Relaxed structures: HfTe2

In HfTe2, one Te atom in 18 was replaced by S, Sb or I. All runs used one cell of 27 atoms, in which the atoms and the lattice relaxed.

HfTe2 (P-3m1), relaxed in HSE06+D3(BJ) (our DFT code):
{"group": "P-3m1", "cell": {"a": 3.885, "c": 6.449}, "sites": [["Hf", "1a", 0, 0, 0], ["Te", "2d", "1/3", "2/3", 0.7264]]}

S substituting for Te in HfTe2 (P-3m1), 1 in 18, relaxed in r2SCAN+D3(BJ) (our DFT code):
{"group": "R3m", "cell": {"a": 11.86, "c": 20.29}, "sites": [["Hf", "9b", 0.1072, 0.2145, 0.8897], ["Hf", "9b", 0.1103, 0.5551, 0.2234], ["Hf", "9b", 0.111, 0.2219, 0.2236], ["S", "3a", 0, 0, 0.9519], ["Te", "3a", 0, 0, 0.3104], ["Te", "3a", 0, 0, 0.6427], ["Te", "9b", 0.2209, 0.4419, 0.4682], ["Te", "9b", 0.2218, 0.4437, 0.8042], ["Te", "9b", 0.222, 0.444, 0.1375], ["Te", "18c", 0.0009, 0.3306, 0.9759]]}

S substituting for Te in HfTe2 (P-3m1), 1 in 18, relaxed in rVV10 (our DFT code):
{"group": "R3m", "cell": {"a": 11.97, "c": 20.284}, "sites": [["Hf", "9b", 0.1071, 0.2141, 0.89], ["Hf", "9b", 0.1101, 0.555, 0.2234], ["Hf", "9b", 0.1109, 0.2219, 0.2235], ["S", "3a", 0, 0, 0.9534], ["Te", "3a", 0, 0, 0.312], ["Te", "3a", 0, 0, 0.6444], ["Te", "9b", 0.221, 0.442, 0.4665], ["Te", "9b", 0.2218, 0.4436, 0.8025], ["Te", "9b", 0.222, 0.4441, 0.1358], ["Te", "18c", 0.001, 0.3307, 0.9776]]}

S substituting for Te in HfTe2 (P-3m1), 1 in 18, relaxed in SCAN+rVV10 (VASP):
{"group": "R3m", "cell": {"a": 11.788, "c": 20.349}, "sites": [["Hf", "9b", 0.1071, 0.2141, 0.8898], ["Hf", "9b", 0.1101, 0.5551, 0.2234], ["Hf", "9b", 0.111, 0.222, 0.2236], ["S", "3a", 0, 0, 0.9517], ["Te", "3a", 0, 0, 0.3101], ["Te", "3a", 0, 0, 0.6426], ["Te", "9b", 0.2209, 0.4419, 0.4683], ["Te", "9b", 0.2218, 0.4436, 0.8044], ["Te", "9b", 0.222, 0.4441, 0.1377], ["Te", "18c", 0.001, 0.3307, 0.9757]]}

S substituting for Te in HfTe2 (P-3m1), 1 in 18, relaxed in HSE06+D3(BJ) (our DFT code):
{"group": "R3m", "cell": {"a": 11.609, "c": 19.374}, "sites": [["Hf", "9b", 0.1075, 0.2151, 0.8901], ["Hf", "9b", 0.1103, 0.5551, 0.2232], ["Hf", "9b", 0.111, 0.222, 0.2234], ["S", "3a", 0, 0, 0.9577], ["Te", "3a", 0, 0, 0.3152], ["Te", "3a", 0, 0, 0.6477], ["Te", "9b", 0.2213, 0.4425, 0.4635], ["Te", "9b", 0.222, 0.4439, 0.799], ["Te", "9b", 0.2221, 0.4442, 0.1322], ["Te", "18c", 0.0008, 0.3311, 0.9809]]}

Sb substituting for Te in HfTe2 (P-3m1), 1 in 18, relaxed in r2SCAN+D3(BJ) (our DFT code):
{"group": "R3m", "cell": {"a": 11.895, "c": 20.073}, "sites": [["Hf", "9b", 0.109, 0.218, 0.8898], ["Hf", "9b", 0.1108, 0.5554, 0.2221], ["Hf", "9b", 0.111, 0.2221, 0.2219], ["Sb", "3a", 0, 0, 0.9778], ["Te", "3a", 0, 0, 0.3089], ["Te", "3a", 0, 0, 0.6423], ["Te", "9b", 0.2217, 0.4435, 0.4682], ["Te", "9b", 0.2219, 0.4439, 0.802], ["Te", "9b", 0.2222, 0.4443, 0.1351], ["Te", "18c", 0.0002, 0.3331, 0.6423]]}

Sb substituting for Te in HfTe2 (P-3m1), 1 in 18, relaxed in rVV10 (our DFT code):
{"group": "R3m", "cell": {"a": 12.019, "c": 20.156}, "sites": [["Hf", "9b", 0.109, 0.2179, 0.8898], ["Hf", "9b", 0.1107, 0.5553, 0.222], ["Hf", "9b", 0.111, 0.2221, 0.2219], ["Sb", "3a", 0, 0, 0.9794], ["Te", "3a", 0, 0, 0.3102], ["Te", "3a", 0, 0, 0.6434], ["Te", "9b", 0.2218, 0.4436, 0.4669], ["Te", "9b", 0.2219, 0.4438, 0.8008], ["Te", "9b", 0.2222, 0.4443, 0.1338], ["Te", "18c", 0.0001, 0.3337, 0.3102]]}

Sb substituting for Te in HfTe2 (P-3m1), 1 in 18, relaxed in SCAN+rVV10 (VASP):
{"group": "R3m", "cell": {"a": 11.816, "c": 20.121}, "sites": [["Hf", "9b", 0.1091, 0.2182, 0.8895], ["Hf", "9b", 0.1106, 0.5553, 0.2222], ["Hf", "9b", 0.111, 0.2221, 0.2219], ["Sb", "3a", 0, 0, 0.9776], ["Te", "3a", 0, 0, 0.3089], ["Te", "3a", 0, 0, 0.6422], ["Te", "9b", 0.2217, 0.4434, 0.4682], ["Te", "9b", 0.222, 0.4441, 0.802], ["Te", "9b", 0.2222, 0.4444, 0.1353], ["Te", "18c", 0.0005, 0.3337, 0.6423]]}

Sb substituting for Te in HfTe2 (P-3m1), 1 in 18, relaxed in HSE06+D3(BJ) (our DFT code):
{"group": "R3m", "cell": {"a": 11.621, "c": 19.246}, "sites": [["Hf", "9b", 0.1092, 0.2185, 0.8895], ["Hf", "9b", 0.1107, 0.5554, 0.222], ["Hf", "9b", 0.111, 0.2221, 0.2222], ["Sb", "3a", 0, 0, 0.9832], ["Te", "3a", 0, 0, 0.3139], ["Te", "3a", 0, 0, 0.647], ["Te", "9b", 0.2218, 0.4436, 0.4632], ["Te", "9b", 0.2221, 0.4442, 0.1303], ["Te", "9b", 0.2222, 0.4444, 0.7971], ["Te", "18c", 0.0004, 0.3334, 0.6472]]}

I substituting for Te in HfTe2 (P-3m1), 1 in 18, relaxed in r2SCAN+D3(BJ) (our DFT code):
{"group": "R3m", "cell": {"a": 11.92, "c": 20.356}, "sites": [["Hf", "9b", 0.1005, 0.5502, 0.5529], ["Hf", "9b", 0.1103, 0.5551, 0.8904], ["Hf", "9b", 0.1107, 0.2215, 0.5553], ["I", "3a", 0, 0, 0.9743], ["Te", "3a", 0, 0, 0.3087], ["Te", "3a", 0, 0, 0.6414], ["Te", "9b", 0.2188, 0.1094, 0.1356], ["Te", "9b", 0.2205, 0.1102, 0.8043], ["Te", "9b", 0.2219, 0.4439, 0.1366], ["Te", "18c", 0.0002, 0.3327, 0.975]]}

I substituting for Te in HfTe2 (P-3m1), 1 in 18, relaxed in rVV10 (our DFT code):
{"group": "R3m", "cell": {"a": 12.045, "c": 20.341}, "sites": [["Hf", "9b", 0.0999, 0.5499, 0.5528], ["Hf", "9b", 0.1102, 0.5551, 0.8906], ["Hf", "9b", 0.1107, 0.2214, 0.5553], ["I", "3a", 0, 0, 0.9757], ["Te", "3a", 0, 0, 0.3104], ["Te", "3a", 0, 0, 0.643], ["Te", "9b", 0.2187, 0.1093, 0.134], ["Te", "9b", 0.2204, 0.1102, 0.8027], ["Te", "9b", 0.2219, 0.4438, 0.135], ["Te", "18c", 0.0006, 0.3339, 0.6433]]}

I substituting for Te in HfTe2 (P-3m1), 1 in 18, relaxed in SCAN+rVV10 (VASP):
{"group": "R3m", "cell": {"a": 11.86, "c": 20.409}, "sites": [["Hf", "9b", 0.1002, 0.5501, 0.5527], ["Hf", "9b", 0.1102, 0.5551, 0.8907], ["Hf", "9b", 0.1107, 0.2214, 0.5553], ["I", "3a", 0, 0, 0.9739], ["Te", "3a", 0, 0, 0.3087], ["Te", "3a", 0, 0, 0.6411], ["Te", "9b", 0.2185, 0.1093, 0.136], ["Te", "9b", 0.2206, 0.1103, 0.8044], ["Te", "9b", 0.2219, 0.4437, 0.1369], ["Te", "18c", 0.0001, 0.3326, 0.9747]]}

I substituting for Te in HfTe2 (P-3m1), 1 in 18, relaxed in HSE06+D3(BJ) (our DFT code):
{"group": "R3m", "cell": {"a": 11.656, "c": 19.45}, "sites": [["Hf", "9b", 0.102, 0.551, 0.5534], ["Hf", "9b", 0.1106, 0.5553, 0.8901], ["Hf", "9b", 0.1109, 0.2217, 0.5554], ["I", "3a", 0, 0, 0.9787], ["Te", "3a", 0, 0, 0.3137], ["Te", "3a", 0, 0, 0.6465], ["Te", "9b", 0.2197, 0.1099, 0.1307], ["Te", "9b", 0.2206, 0.1103, 0.799], ["Te", "9b", 0.222, 0.444, 0.1315], ["Te", "18c", 0.0001, 0.3329, 0.9801]]}
